Computed properties of Al3In3S7 (Pm)

This crystal was built from In6S7 (P21/m) by replacing 50% of the In by Al in an ordered pattern.

Method
We optimised the atoms and lattice with plane-wave PBEsol, keeping the symmetry.

Computing times, on virtual CPUs of a shared Intel Xeon (Granite Rapids) server
Method | k-points | One run
PBEsol | 4×8×2 | 4.1 min on 2 CPUs
r2SCAN | 4×8×2 | 6.2 min on 2 CPUs
HSE06 | 2×5×1 | 9.6 min on 2 CPUs
One run is the wall time to compute the 26-atom cell from scratch, at fixed geometry with those k-points, plus any analysis of its bands, orbitals and charges, which differs between methods.

An atom moved by 1.8 Å as the cell relaxed, so its bonds may not be those that it was built with. A machine-learned potential finds that this structure, once disturbed, distorts and gains at least 12 meV per atom. The density of states is a broadened average over interpolated bands, and can be 20% or more from the value at the Fermi level itself. The formation energy's elemental references include the S8 molecule.

Structure
The crystal is monoclinic (Pm). Its primitive cell in fractional coordinates:
a, b, c = 8.981, 3.657, 16.695 Å; α, β, γ = 90°, 97.65°, 90°
S 0.2536 0.25 0.164
S 0.4822 0.25 0.4326
S 0.4552 0.25 0.9159
S 0.5633 0.75 0.0904
S 0.7816 0.25 0.2569
S 0.2485 0.75 0.7294
S 0.8583 0.25 0.9684
S 0.9192 0.25 0.6792
S 0.7159 0.75 0.7945
S 0.8593 0.75 0.499
S 0.1771 0.75 0.3619
S 0.5036 0.75 0.6111
S 0.1821 0.25 0.5522
S 0.2082 0.75 0.9946
Al 0.7898 0.75 0.1762
Al 0.8657 0.25 0.8219
Al 0.0378 0.75 0.6205
Al 0.3509 0.75 0.4774
Al 0.3798 0.25 0.0484
Al 0.3608 0.25 0.6639
In 0.9887 0.25 0.3944
In 0.1699 0.25 0.8624
In 0.0519 0.75 0.1127
In 0.6978 0.25 0.5525
In 0.4401 0.75 0.2753
In 0.6589 0.75 0.9441

Properties
Property | PBEsol
Formation energy (eV/atom) | −0.734
Volume per atom (Å³) | 20.90
Density of states within 0.4 eV of E_F (states/eV per atom) | 0.14

It has no band gap in PBEsol, and the states at the Fermi level are mainly S p and In s. The machine-learned potential PET-OMat-S has no result, as it relaxes the crystal to another structure.